Relaxed structures: SnWS3Se

Biaxial strain was applied to SnWS3Se in the (0001) plane. Positive strain is tensile. The atoms and the rest of the lattice relaxed, so that the only stress is the imposed one.

SnWS3Se (P3m1), -1% biaxial strain in the (0001) plane, relaxed in r2SCAN+D3(BJ) (VASP):
{"group": "P3m1", "cell": {"a": 3.368, "c": 12.452}, "sites": [["S", "1b", "1/3", "2/3", 0.8767], ["S", "1c", "2/3", "1/3", 0.1165], ["S", "1c", "2/3", "1/3", 0.3778], ["Se", "1b", "1/3", "2/3", 0.6248], ["Sn", "1b", "1/3", "2/3", 0.2468], ["W", "1c", "2/3", "1/3", 0.7576]]}

SnWS3Se (P3m1), -1% biaxial strain in the (0001) plane, relaxed in PBE+D3(BJ) (GPAW):
{"group": "P3m1", "cell": {"a": 3.362, "c": 12.121}, "sites": [["S", "1b", "1/3", "2/3", 0.8804], ["S", "1c", "2/3", "1/3", 0.1119], ["S", "1c", "2/3", "1/3", 0.3832], ["Se", "1b", "1/3", "2/3", 0.6199], ["Sn", "1b", "1/3", "2/3", 0.2471], ["W", "1c", "2/3", "1/3", 0.7576]]}

SnWS3Se (P3m1), +1% biaxial strain in the (0001) plane, relaxed in r2SCAN+D3(BJ) (VASP):
{"group": "P3m1", "cell": {"a": 3.436, "c": 12.359}, "sites": [["S", "1b", "1/3", "2/3", 0.8761], ["S", "1c", "2/3", "1/3", 0.1161], ["S", "1c", "2/3", "1/3", 0.3778], ["Se", "1b", "1/3", "2/3", 0.6256], ["Sn", "1b", "1/3", "2/3", 0.2466], ["W", "1c", "2/3", "1/3", 0.7578]]}

SnWS3Se (P3m1), +1% biaxial strain in the (0001) plane, relaxed in PBE+D3(BJ) (GPAW):
{"group": "P3m1", "cell": {"a": 3.43, "c": 12.038}, "sites": [["S", "1b", "1/3", "2/3", 0.8793], ["S", "1c", "2/3", "1/3", 0.1121], ["S", "1c", "2/3", "1/3", 0.3834], ["Se", "1b", "1/3", "2/3", 0.6206], ["Sn", "1b", "1/3", "2/3", 0.2472], ["W", "1c", "2/3", "1/3", 0.7574]]}

SnWS3Se (P3m1), +2% biaxial strain in the (0001) plane, relaxed in r2SCAN+D3(BJ) (VASP):
{"group": "P3m1", "cell": {"a": 3.47, "c": 12.309}, "sites": [["S", "1b", "1/3", "2/3", 0.8756], ["S", "1c", "2/3", "1/3", 0.1162], ["S", "1c", "2/3", "1/3", 0.3781], ["Se", "1b", "1/3", "2/3", 0.6257], ["Sn", "1b", "1/3", "2/3", 0.2468], ["W", "1c", "2/3", "1/3", 0.7576]]}

SnWS3Se (P3m1), +2% biaxial strain in the (0001) plane, relaxed in PBE+D3(BJ) (GPAW):
{"group": "P3m1", "cell": {"a": 3.464, "c": 11.985}, "sites": [["S", "1b", "1/3", "2/3", 0.879], ["S", "1c", "2/3", "1/3", 0.1118], ["S", "1c", "2/3", "1/3", 0.3835], ["Se", "1b", "1/3", "2/3", 0.621], ["Sn", "1b", "1/3", "2/3", 0.2472], ["W", "1c", "2/3", "1/3", 0.7575]]}

SnWS3Se (P3m1), +2% biaxial strain in the (0001) plane, other dimensions held, relaxed in r2SCAN+D3(BJ) (VASP):
{"group": "P3m1", "cell": {"a": 3.47, "c": 12.408}, "sites": [["S", "1b", "1/3", "2/3", 0.8744], ["S", "1c", "2/3", "1/3", 0.1174], ["S", "1c", "2/3", "1/3", 0.3774], ["Se", "1b", "1/3", "2/3", 0.6264], ["Sn", "1b", "1/3", "2/3", 0.2471], ["W", "1c", "2/3", "1/3", 0.7573]]}

SnWS3Se (P3m1), +2% biaxial strain in the (0001) plane, other dimensions held, relaxed in PBE+D3(BJ) (GPAW):
{"group": "P3m1", "cell": {"a": 3.464, "c": 12.081}, "sites": [["S", "1b", "1/3", "2/3", 0.8779], ["S", "1c", "2/3", "1/3", 0.1131], ["S", "1c", "2/3", "1/3", 0.3827], ["Se", "1b", "1/3", "2/3", 0.6216], ["Sn", "1b", "1/3", "2/3", 0.2474], ["W", "1c", "2/3", "1/3", 0.7572]]}
